Computed properties of Ti2Cu2Co2ZnAl (P-4m2)

Ti2Cu2Co2ZnAl was built from Ti2Ir2Co2ZnAl (P-4m2) by replacing Ir by Cu.

Method
Our DFT code relaxed the cell in r2SCAN, with our DFT code's soft PAW datasets, plane waves to 500 eV, Gaussian smearing of 0.1 eV. A copy was also relaxed with PBEsol (our DFT code) and the machine-learned potential SevenNet-0.

Computing times, on virtual CPUs of a shared AMD EPYC server
Method | k-points | One run
r2SCAN (our DFT code) | 9×9×6 | 90 s on 1 CPU
PBEsol (our DFT code) | 9×9×6 | 56 s on 1 CPU
MS0 (VASP) | 9×9×6 | not given
r2SCAN+rVV10 (our DFT code) | 9×9×6 | 54 s on 1 CPU
SevenNet-0 | n/a | under 1 s on 1 CPU
One run is the wall time to compute the 8-atom cell from scratch, at fixed geometry with those k-points, plus any analysis of its bands, orbitals and charges, which differs between methods.

The properties listed below are for a state with no moment on Co. The density of states is a broadened average over interpolated bands, and can be 20% or more from the value at the Fermi level itself.

Structure
data_Ti2Cu2Co2ZnAl
_symmetry_space_group_name_H-M 'P-4m2'
_symmetry_Int_Tables_number 115
_cell_length_a 4.148
_cell_length_b 4.148
_cell_length_c 5.866
_cell_angle_alpha 90
_cell_angle_beta 90
_cell_angle_gamma 90
loop_
_atom_site_label
_atom_site_fract_x
_atom_site_fract_y
_atom_site_fract_z
Al1 0 0 0.5
Ti1 0 0 0
Ti2 0.5 0.5 0.5
Co1 0 0.5 0.2562
Zn1 0.5 0.5 0
Cu1 0.5 0 0.2476

Properties
Formation energy (eV/atom): r2SCAN gives −0.267, PBEsol gives −0.321, SevenNet-0 gives −0.381
Volume per atom (Å³): r2SCAN gives 12.61, PBEsol gives 12.46, SevenNet-0 gives 12.74
Bulk modulus (GPa): r2SCAN gives 171, PBEsol gives 172
Density of states at E_F (states/eV per atom): r2SCAN gives 0.87, PBEsol gives 0.91
Shear modulus (GPa): r2SCAN gives 64, PBEsol gives 61
Debye temperature from elasticity (K): r2SCAN gives 430, PBEsol gives 421

It has no band gap in r2SCAN, and the states at the Fermi level are mainly Ti d and Co d. The hybrid HSE06 in our DFT code has no result, as its electronic state failed the program's own checks.

Stability
At 0 K, PBEsol finds no imaginary vibration at the zone centre, though SevenNet-0 finds it unstable, with imaginary vibration at the zone centre (down to 35i cm⁻¹).